Relaxed structures: TiOF

In TiOF, every Ti atom was replaced by P, Mn or Co. Each began in the structure of TiOF, and the atoms and the lattice relaxed within its symmetry.

POF (P41212), unstable to distortion according to a learned potential, relaxed in r2SCAN:
{"group": "P4_12_12", "cell": {"a": 5.155, "c": 7.137}, "sites": [["F", "4a", 0.1226, 0.8774, 0.75], ["O", "4a", 0.2347, 0.2347, 0], ["P", "4a", 0.0326, 0.0326, 0]]}

POF (P41212), unstable to distortion according to a learned potential, relaxed in PBEsol:
{"group": "P4_12_12", "cell": {"a": 5.07, "c": 6.913}, "sites": [["F", "4a", 0.1367, 0.8633, 0.75], ["O", "4a", 0.2467, 0.2467, 0], ["P", "4a", 0.0381, 0.0381, 0]]}

MnOF (P41212), spin-polarized, not the ground state, relaxed in r2SCAN:
{"group": "P4_12_12", "cell": {"a": 4.559, "c": 6.16}, "sites": [["F", "4a", 0.2271, 0.7729, 0.75], ["Mn", "4a", 0.0297, 0.0297, 0], ["O", "4a", 0.1765, 0.8235, 0.25]]}

MnOF (P41212), spin-polarized, not the ground state, relaxed in PBEsol:
{"group": "P4_12_12", "cell": {"a": 4.551, "c": 6.127}, "sites": [["F", "4a", 0.2267, 0.7733, 0.75], ["Mn", "4a", 0.0305, 0.0305, 0], ["O", "4a", 0.1767, 0.8233, 0.25]]}

CoOF (P41212), spin-polarized, not the ground state, relaxed in r2SCAN:
{"group": "P4_12_12", "cell": {"a": 4.384, "c": 6.048}, "sites": [["Co", "4a", 0.0306, 0.0306, 0], ["F", "4a", 0.2248, 0.7752, 0.75], ["O", "4a", 0.18, 0.82, 0.25]]}

CoOF (P41212), spin-polarized, not the ground state, relaxed in PBEsol:
{"group": "P4_12_12", "cell": {"a": 4.389, "c": 5.935}, "sites": [["Co", "4a", 0.0311, 0.0311, 0], ["F", "4a", 0.2221, 0.7779, 0.75], ["O", "4a", 0.18, 0.82, 0.25]]}

CoOF (P41212), held on the lattice of TiOF, spin-polarized, relaxed in r2SCAN:
{"group": "P4_12_12", "cell": {"a": 4.835, "c": 5.884}, "sites": [["Co", "4a", 0.0589, 0.0589, 0], ["F", "4a", 0.1894, 0.8106, 0.75], ["O", "4a", 0.1789, 0.8211, 0.25]]}

CoOF (P41212), held on the lattice of TiOF, spin-polarized, relaxed in PBEsol (doubtful):
{"group": "P4_12_12", "cell": {"a": 4.836, "c": 5.802}, "sites": [["Co", "4a", 0.0446, 0.0446, 0], ["F", "4a", 0.1859, 0.8141, 0.75], ["O", "4a", 0.1722, 0.8278, 0.25]]}
